Relaxed structures: Al2AsSb

A uniaxial stress strained Al2AsSb along [1-100]. Positive strain is tensile. Indices refer to the conventional cell of the ordered crystal (P3m1). The atoms and the rest of the lattice relaxed, so that the only stress is the imposed one.

Al2AsSb (P3m1), +1.5% uniaxial strain along [1-100], relaxed in PBE (VASP):
{"group": "Cm", "cell": {"a": 7.417, "b": 4.199, "c": 6.938, "beta": 90.01}, "sites": [["Al", "2a", 0.1669, 0.5, 0.483], ["Al", "2a", 0.3326, 0, 0.0153], ["As", "2a", 0.1644, 0.5, 0.123], ["Sb", "2a", 0.336, 0, 0.6266]]}

Al2AsSb (P3m1), +3% uniaxial strain along [1-100], relaxed in PBE (VASP):
{"group": "Cm", "cell": {"a": 7.527, "b": 4.182, "c": 6.921, "beta": 90.0}, "sites": [["Al", "2a", 0.1673, 0.5, 0.5164], ["Al", "2a", 0.3318, 0, 0.9842], ["As", "2a", 0.1624, 0.5, 0.8774], ["Sb", "2a", 0.3385, 0, 0.374]]}

Al2AsSb (P3m1), +4.5% uniaxial strain along [1-100], relaxed in PBE (VASP):
{"group": "Cm", "cell": {"a": 7.637, "b": 4.166, "c": 6.904, "beta": 90.02}, "sites": [["Al", "2a", 0.1676, 0.5, 0.516], ["Al", "2a", 0.3309, 0, 0.9836], ["As", "2a", 0.1606, 0.5, 0.8778], ["Sb", "2a", 0.3409, 0, 0.3747]]}

Al2AsSb (P3m1), +4.5% uniaxial strain along [1-100], other dimensions held, relaxed in PBE (VASP):
{"group": "Cm", "cell": {"a": 7.637, "b": 4.219, "c": 6.955, "beta": 90.0}, "sites": [["Al", "2a", 0.1672, 0.5, 0.5158], ["Al", "2a", 0.3315, 0, 0.984], ["As", "2a", 0.1622, 0.5, 0.8772], ["Sb", "2a", 0.3391, 0, 0.3749]]}
